Relaxed structures: GaIn2N3

In GaIn2N3, every N atom was replaced by P, As or Sb. Each began in the structure of GaIn2N3, and the atoms and the lattice relaxed within its symmetry.

GaIn2N3 (Cmcm), unstable to distortion according to a learned potential, relaxed in PBEsol (VASP):
{"group": "Cmcm", "cell": {"a": 3.553, "b": 18.849, "c": 4.834}, "sites": [["Ga", "4c", 0, 0.2758, 0.75], ["In", "4c", 0, 0.0583, 0.25], ["In", "4c", 0, 0.3813, 0.25], ["N", "4c", 0, 0.0555, 0.75], ["N", "4c", 0, 0.2681, 0.25], ["N", "4c", 0, 0.3783, 0.75]]}

GaIn2As3 (Cmcm), unstable to distortion according to a learned potential, relaxed in PBEsol (VASP):
{"group": "Cmcm", "cell": {"a": 4.36, "b": 24.556, "c": 5.686}, "sites": [["As", "4c", 0, 0.0524, 0.75], ["As", "4c", 0, 0.2734, 0.25], ["As", "4c", 0, 0.3769, 0.75], ["Ga", "4c", 0, 0.2762, 0.75], ["In", "4c", 0, 0.0594, 0.25], ["In", "4c", 0, 0.3844, 0.25]]}
